Relaxed structures: FePt3

Superlattices of FePt3 and CoPt3 were built with (111) interfaces. Each has n planes of Fe and then n of Co, and n was varied. Each stands free: its atoms and lattice relaxed, so the two kinds of layer share one in-plane lattice. The two pure crystals are given unstrained, in the same structure.

FePt3 (Pm-3m), spin-polarized, not the ground state, relaxed in rVV10 (our DFT code):
{"group": "Pm-3m", "cell": {"a": 3.946}, "sites": [["Fe", "1a", 0, 0, 0], ["Pt", "3c", 0, 0.5, 0.5]]}

FeCoPt6 (Fm-3m), 1 + 1 superlattice, spin-polarized, relaxed in rVV10 (our DFT code):
{"group": "Fm-3m", "cell": {"a": 7.868}, "sites": [["Co", "4a", 0, 0, 0], ["Fe", "4b", 0, 0, 0.5], ["Pt", "24d", 0, 0.25, 0.25]]}

FeCoPt6 (Fm-3m), 1 + 1 superlattice, spin-polarized, relaxed in r2SCAN (our DFT code):
{"group": "Fm-3m", "cell": {"a": 7.76}, "sites": [["Co", "4a", 0, 0, 0], ["Fe", "4b", 0, 0, 0.5], ["Pt", "24d", 0, 0.25, 0.25]]}

FeCoPt6 (R-3m), 2 + 2 superlattice, spin-polarized, relaxed in rVV10 (our DFT code):
{"group": "R-3m", "cell": {"a": 5.566, "c": 27.248}, "sites": [["Co", "6c", 0, 0, 0.3748], ["Fe", "6c", 0, 0, 0.1247], ["Pt", "18h", 0, 0.5, 0.625], ["Pt", "18h", 0.0002, 0.5001, 0.8749]]}

FeCoPt6 (R-3m), 2 + 2 superlattice, spin-polarized, relaxed in r2SCAN (our DFT code):
{"group": "R-3m", "cell": {"a": 5.492, "c": 26.867}, "sites": [["Co", "6c", 0, 0, 0.1252], ["Fe", "6c", 0, 0, 0.3755], ["Pt", "18h", 0.0004, 0.5002, 0.1249], ["Pt", "18h", 0.0006, 0.5003, 0.3748]]}

CoPt3 (Pm-3m), spin-polarized, relaxed in PBEsol (VASP):
{"group": "Pm-3m", "cell": {"a": 3.828}, "sites": [["Co", "1a", 0, 0, 0], ["Pt", "3c", 0, 0.5, 0.5]]}

CoPt3 (Pm-3m), spin-polarized, relaxed in rVV10 (our DFT code):
{"group": "Pm-3m", "cell": {"a": 3.923}, "sites": [["Co", "1a", 0, 0, 0], ["Pt", "3c", 0, 0.5, 0.5]]}
